Relaxed structures from a DFT study of Mg on Ga's site in Ga2O3 (C2/m); octahedral Ga site

They can include metastable forms, forms that only their symmetry keeps from distorting, and reference structures, such as a clean host or a free molecule. Many lattices were held, and may come from another functional.

A supercell with the defect (35 Ga, 1 Mg and 54 O atoms, charge -1), relaxed in r2SCAN:
90
Lattice="0 9.1397 0 7.5287 4.5699 -5.651 -10.8849 0 -5.6579" pbc="T T T"
O -3.653 6.092 -9.925
O -3.654 9.139 -9.926
O -3.653 12.186 -9.925
Ga -2.634 4.569 -9.66
Ga -2.652 7.615 -9.639
Ga -2.652 10.663 -9.639
O -5.922 4.57 -9.094
O 0.165 6.157 -9.075
O -5.917 7.614 -9.1
O 0.229 9.14 -9.108
O -5.917 10.666 -9.101
O 0.166 12.124 -9.075
O -2.191 4.569 -7.87
O -2.205 7.625 -7.858
O -2.205 10.653 -7.858
Ga -5.452 4.57 -7.312
Ga 0.686 6.101 -7.346
Ga -5.467 7.608 -7.311
Ga 0.693 9.139 -7.335
Ga -5.466 10.672 -7.311
Ga 0.687 12.177 -7.346
O -4.447 3.049 -7.037
O 1.682 4.57 -7.029
O -4.447 6.091 -7.038
O 1.695 7.621 -7.013
O -4.471 9.14 -7.033
O 1.695 10.658 -7.013
Ga -8.674 1.515 -6.691
Ga -2.537 3.046 -6.711
Ga -8.685 4.569 -6.696
Ga 3.592 4.569 -6.702
Ga -2.538 6.092 -6.711
Ga -8.674 7.625 -6.691
Ga 3.601 7.617 -6.695
Ga -2.559 9.139 -6.694
Ga 3.601 10.661 -6.696
O -6.803 1.585 -6.039
O -0.645 3.046 -6.014
O -6.79 4.569 -6.012
O 5.491 4.57 -6.004
O -0.645 6.092 -6.014
O -6.803 7.554 -6.039
O 5.49 7.617 -6.004
O -0.647 9.139 -6.02
O 5.491 10.662 -6.004
O -8.903 9.14 -5.359
O -8.868 3.062 -5.309
O -2.705 4.569 -5.304
O -8.868 6.078 -5.309
O 3.431 6.09 -5.289
O -2.7 7.611 -5.301
O 3.436 9.139 -5.291
O -2.7 10.668 -5.301
O 3.431 12.188 -5.289
Ga -6.956 3.027 -4.606
Ga -0.817 4.57 -4.622
Ga -6.956 6.113 -4.606
Ga 5.324 6.091 -4.598
Ga -0.816 7.615 -4.618
Mg -6.961 9.14 -4.615
Ga 5.325 9.14 -4.594
Ga -0.816 10.664 -4.618
Ga 5.325 12.188 -4.598
O -5.027 3.043 -4.27
O 1.091 4.569 -4.286
O -5.027 6.094 -4.27
O 1.093 7.617 -4.281
O -4.998 9.139 -4.251
O 1.093 10.661 -4.282
Ga -4.038 1.512 -3.98
Ga 2.086 3.047 -3.986
Ga -4.041 4.569 -3.987
Ga 2.086 6.091 -3.986
Ga -4.038 7.626 -3.98
Ga 2.091 9.139 -3.988
O -1.176 3.048 -3.454
O -1.176 6.091 -3.454
O -1.173 9.14 -3.452
O -3.556 1.529 -2.196
O 2.537 3.05 -2.212
O -3.561 4.569 -2.207
O 2.536 6.088 -2.211
O -3.556 7.609 -2.197
O 2.573 9.139 -2.222
Ga -0.71 3.046 -1.675
Ga -0.709 6.093 -1.675
Ga -0.702 9.14 -1.67
O 0.287 1.527 -1.397
O 0.28 4.57 -1.385
O 0.287 7.613 -1.397

A supercell with the defect (63 Ga, 1 Mg and 96 O atoms, charge -1), relaxed in r2SCAN:
160
Lattice="0 -12.1863 0 10.8849 0 5.6579 -2.7817 -6.0931 11.3065" pbc="T T T"
O -0.294 -10.662 1.389
O -0.297 -7.616 1.385
O -0.297 -4.57 1.385
O -0.294 -1.524 1.389
Ga 0.725 -12.186 1.65
Ga 0.709 -9.141 1.67
Ga 0.704 -6.093 1.668
Ga 0.709 -3.045 1.67
O 3.519 -10.599 2.238
O 3.584 -7.606 2.204
O 3.584 -4.58 2.204
O 3.519 -1.587 2.239
O 1.157 -12.186 3.445
O 1.168 -6.093 3.448
O 1.151 -9.131 3.454
O 1.151 -3.055 3.454
Ga 4.04 -10.655 3.969
Ga 4.049 -7.62 3.979
Ga 4.049 -4.567 3.979
Ga 4.04 -1.531 3.969
O 5.035 -12.186 4.288
O 5.049 -9.135 4.3
O 5.044 -6.093 4.28
O 5.049 -3.051 4.3
Ga 0.821 -13.709 4.603
Ga 6.949 -12.186 4.603
Ga 0.821 -10.663 4.603
Ga 6.956 -9.139 4.613
Ga 0.814 -7.614 4.611
Ga 6.953 -6.093 4.613
Ga 0.814 -4.572 4.611
Ga 6.956 -3.047 4.613
O 2.708 -13.711 5.304
O 8.85 -12.186 5.304
O 2.708 -10.662 5.304
O 8.849 -9.136 5.305
O 2.71 -7.616 5.293
O 8.845 -6.093 5.303
O 2.71 -4.57 5.293
O 8.849 -3.05 5.305
O 0.648 -12.186 6.012
O 6.792 -10.665 6.019
O 0.646 -9.137 6.014
O 6.79 -7.615 6.018
O 0.648 -6.093 6.009
O 6.79 -4.571 6.018
O 0.646 -3.049 6.014
O 6.792 -1.522 6.019
Ga 2.543 -12.187 6.699
Ga 8.685 -10.665 6.705
Ga 2.541 -9.143 6.701
Ga 8.681 -7.618 6.706
Ga 2.544 -6.094 6.703
Ga 8.681 -4.57 6.706
Ga 2.541 -3.044 6.701
Ga 8.685 -1.522 6.705
O -1.688 -13.707 7.025
O 4.454 -12.186 7.042
O -1.688 -10.666 7.025
O 4.455 -9.141 7.039
O -1.69 -7.616 7.02
O 4.457 -6.093 7.028
O -1.69 -4.571 7.02
O 4.455 -3.045 7.039
Ga -0.695 -15.233 7.321
Ga 5.453 -13.709 7.324
Ga -0.688 -12.186 7.324
Ga 5.453 -10.664 7.324
Ga -0.695 -9.14 7.322
Ga 5.449 -7.617 7.326
Ga -0.692 -6.093 7.319
Ga 5.449 -4.569 7.326
O 2.185 -13.708 7.865
O 8.322 -12.187 7.868
O 2.185 -10.665 7.865
O 8.321 -9.141 7.867
O 2.195 -7.619 7.857
O 8.32 -6.094 7.865
O 2.195 -4.568 7.857
O 8.321 -3.046 7.867
O -0.24 -15.227 9.094
O 5.926 -13.709 9.101
O -0.228 -12.186 9.101
O 5.926 -10.663 9.101
O -0.24 -9.145 9.095
O 5.923 -7.613 9.101
O -0.204 -6.093 9.083
O 5.923 -4.573 9.101
Ga 2.652 -13.71 9.645
Ga 8.798 -12.186 9.642
Ga 2.652 -10.662 9.645
Ga 8.795 -9.14 9.642
Ga 2.638 -7.624 9.649
Ga 8.783 -6.093 9.643
Ga 2.638 -4.562 9.649
Ga 8.795 -3.046 9.642
O 3.659 -15.23 9.921
O 9.789 -13.71 9.939
O 3.654 -12.186 9.927
O 9.789 -10.662 9.939
O 3.659 -9.142 9.921
O 9.784 -7.613 9.935
O 3.641 -6.093 9.919
O 9.783 -4.574 9.935
Ga -0.566 -16.766 10.273
Ga 5.563 -15.234 10.262
Ga -0.578 -13.713 10.266
Ga 5.563 -12.186 10.261
Ga -0.578 -10.659 10.266
Ga 5.563 -9.138 10.262
Ga -0.566 -7.606 10.273
Ga 5.548 -6.093 10.268
O 1.304 -16.691 10.925
O 1.304 -7.681 10.925
O 7.457 -15.229 10.95
O 1.317 -13.697 10.95
O 7.456 -12.186 10.95
O 1.317 -10.675 10.95
O 7.457 -9.143 10.95
O 7.449 -6.093 10.953
O -0.797 -6.093 11.606
O -0.758 -15.211 11.657
O 5.398 -13.707 11.664
O -0.749 -12.186 11.662
O 5.398 -10.665 11.664
O -0.758 -9.161 11.657
O 5.403 -7.625 11.662
O 5.402 -4.561 11.662
Ga 1.157 -12.186 12.346
Ga 1.147 -15.256 12.363
Ga 7.287 -13.709 12.352
Ga 7.287 -10.664 12.352
Ga 1.147 -9.116 12.363
Ga 7.283 -7.617 12.356
Mg 1.142 -6.093 12.351
Ga 7.283 -4.571 12.356
O 3.073 -15.233 12.692
O 3.074 -12.186 12.687
O 3.073 -9.139 12.693
O 3.104 -6.093 12.709
Ga 4.062 -16.766 12.983
Ga 4.063 -13.712 12.98
Ga 4.063 -10.66 12.98
Ga 4.062 -7.606 12.984
O 6.929 -15.229 13.513
O 6.926 -12.187 13.513
O 6.929 -9.144 13.514
O 6.928 -6.093 13.518
O 4.544 -16.748 14.766
O 4.536 -13.707 14.759
O 4.536 -10.665 14.759
O 4.545 -7.624 14.767
Ga 7.399 -15.232 15.293
Ga 7.393 -12.186 15.292
Ga 7.399 -9.141 15.293
Ga 7.407 -6.093 15.298
O 8.395 -16.751 15.568
O 8.389 -13.705 15.583
O 8.388 -10.667 15.583
O 8.395 -7.622 15.568

A supercell with the defect (35 Ga, 1 Mg and 54 O atoms, charge -1), relaxed in HSE06:
90
Lattice="0 9.1259 0 7.529 4.563 -5.6313 -10.8985 0 -5.6559" pbc="T T T"
O -3.663 6.084 -9.91
O -3.665 9.125 -9.911
O -3.663 12.167 -9.91
Ga -2.654 4.563 -9.646
Ga -2.671 7.604 -9.624
Ga -2.671 10.647 -9.625
O -5.914 4.563 -9.075
O -5.91 7.602 -9.081
O 0.245 9.126 -9.082
O -5.909 10.65 -9.081
O 0.18 6.152 -9.047
O 0.18 12.101 -9.047
O -2.217 4.563 -7.86
O -2.232 7.614 -7.847
O -2.232 10.638 -7.847
Ga -5.455 4.563 -7.295
Ga 0.69 6.094 -7.323
Ga -5.468 7.596 -7.296
Ga 0.698 9.126 -7.313
Ga -5.468 10.656 -7.296
Ga 0.691 12.159 -7.322
O -4.457 3.045 -7.021
O 1.676 4.564 -7.008
O -4.457 6.082 -7.022
O 1.691 7.611 -6.989
O -4.483 9.126 -7.016
O 1.691 10.642 -6.989
Ga -8.686 1.512 -6.686
Ga -2.545 3.042 -6.702
Ga -8.697 4.563 -6.69
Ga 3.588 4.563 -6.686
Ga -2.545 6.084 -6.702
Ga -8.686 7.614 -6.686
Ga 3.598 7.606 -6.68
Ga -2.566 9.126 -6.685
Ga 3.598 10.645 -6.68
O -6.815 1.588 -6.043
O -0.651 3.043 -6.009
O -6.801 4.563 -6.013
O 5.488 4.563 -5.993
O -0.651 6.083 -6.009
O -6.814 7.538 -6.043
O 5.488 7.606 -5.994
O -0.652 9.126 -6.016
O 5.488 10.647 -5.994
O -8.877 3.058 -5.296
O -2.708 4.563 -5.285
O -8.877 6.068 -5.296
O 3.431 6.081 -5.263
O -2.702 7.6 -5.283
O -8.915 9.126 -5.349
O 3.436 9.126 -5.266
O -2.702 10.652 -5.283
O 3.431 12.171 -5.263
Ga -6.962 3.022 -4.598
Ga -0.819 4.563 -4.609
Ga -6.962 6.104 -4.598
Ga 5.326 6.082 -4.579
Ga -0.819 7.604 -4.606
Mg -6.966 9.126 -4.609
Ga 5.326 9.126 -4.575
Ga -0.819 10.648 -4.605
Ga 5.326 12.17 -4.579
O -5.028 3.039 -4.27
O 1.091 4.562 -4.278
O -5.028 6.086 -4.27
O 1.093 7.606 -4.274
O 1.093 10.645 -4.274
O -4.996 9.125 -4.249
Ga -4.049 1.511 -3.978
Ga 2.077 3.043 -3.977
Ga -4.053 4.563 -3.986
Ga 2.077 6.083 -3.977
Ga -4.048 7.614 -3.978
Ga 2.082 9.126 -3.981
O -1.159 3.044 -3.442
O -1.159 6.082 -3.442
O -1.157 9.126 -3.441
O -3.578 1.527 -2.197
O 2.518 3.047 -2.207
O -3.584 4.563 -2.209
O 2.518 6.079 -2.207
O -3.579 7.598 -2.197
O 2.554 9.126 -2.219
Ga -0.702 3.042 -1.666
Ga -0.702 6.085 -1.666
Ga -0.696 9.126 -1.662
O 0.283 1.525 -1.388
O 0.277 4.564 -1.376
O 0.283 7.602 -1.388

A supercell with the defect (35 Ga, 1 Mg and 54 O atoms, charge -1), relaxed in PBEsol:
90
Lattice="0 9.148 0 7.5225 4.574 -5.6366 -10.8866 0 -5.6577" pbc="T T T"
O -3.658 6.098 -9.91
O -3.659 9.147 -9.912
O -3.658 12.197 -9.91
Ga -2.644 4.574 -9.648
Ga -2.661 7.622 -9.625
Ga -2.661 10.673 -9.626
O -5.933 4.575 -9.083
O 0.151 6.165 -9.059
O -5.929 7.622 -9.09
O 0.218 9.149 -9.091
O -5.928 10.677 -9.09
O 0.152 12.134 -9.059
O -2.187 4.573 -7.861
O -2.203 7.632 -7.847
O -2.203 10.662 -7.848
Ga -5.452 4.575 -7.304
Ga 0.685 6.109 -7.335
Ga -5.467 7.615 -7.304
Ga 0.694 9.149 -7.322
Ga -5.467 10.683 -7.304
Ga 0.686 12.188 -7.334
O -4.45 3.053 -7.03
O 1.676 4.575 -7.019
O -4.45 6.097 -7.031
O 1.691 7.629 -6.999
O -4.477 9.149 -7.025
O 1.691 10.669 -6.999
Ga -8.675 1.516 -6.691
Ga -2.539 3.049 -6.707
Ga -8.685 4.574 -6.695
Ga 3.587 4.573 -6.692
Ga -2.539 6.098 -6.706
Ga -8.675 7.631 -6.69
Ga 3.598 7.624 -6.685
Ga -2.562 9.147 -6.689
Ga 3.598 10.671 -6.685
O -6.803 1.586 -6.033
O -0.646 3.049 -6.004
O -6.79 4.574 -6.005
O 5.487 4.574 -5.988
O -0.646 6.097 -6.004
O -6.803 7.561 -6.033
O 5.487 7.624 -5.989
O -0.648 9.148 -6.01
O 5.487 10.672 -5.989
O -8.905 9.149 -5.359
O -8.869 3.065 -5.308
O -2.708 4.574 -5.299
O -8.869 6.084 -5.308
O 3.426 6.096 -5.278
O -2.702 7.618 -5.296
O 3.432 9.148 -5.28
O -2.702 10.678 -5.296
O 3.426 12.2 -5.278
Ga -6.956 3.031 -4.599
Ga -0.819 4.574 -4.611
Ga -6.956 6.118 -4.598
Ga 5.32 6.098 -4.582
Ga -0.819 7.623 -4.608
Mg -6.961 9.149 -4.612
Ga 5.321 9.149 -4.578
Ga -0.819 10.674 -4.608
Ga 5.32 12.2 -4.582
O -5.026 3.045 -4.264
O 1.089 4.573 -4.277
O -5.026 6.101 -4.265
O 1.092 7.624 -4.271
O 1.092 10.67 -4.271
O -4.996 9.147 -4.245
Ga -4.039 1.513 -3.975
Ga 2.08 3.05 -3.977
Ga -4.044 4.573 -3.983
Ga 2.08 6.097 -3.977
Ga -4.039 7.633 -3.975
Ga 2.086 9.147 -3.978
O -1.184 3.052 -3.448
O -1.184 6.098 -3.449
O -1.182 9.149 -3.446
O -3.546 1.53 -2.195
O 2.543 3.053 -2.206
O -3.553 4.573 -2.207
O 2.543 6.093 -2.206
O -3.546 7.616 -2.195
O 2.581 9.147 -2.217
Ga -0.706 3.05 -1.673
Ga -0.706 6.099 -1.673
Ga -0.699 9.149 -1.667
O 0.286 1.529 -1.396
O 0.279 4.575 -1.383
O 0.286 7.62 -1.396
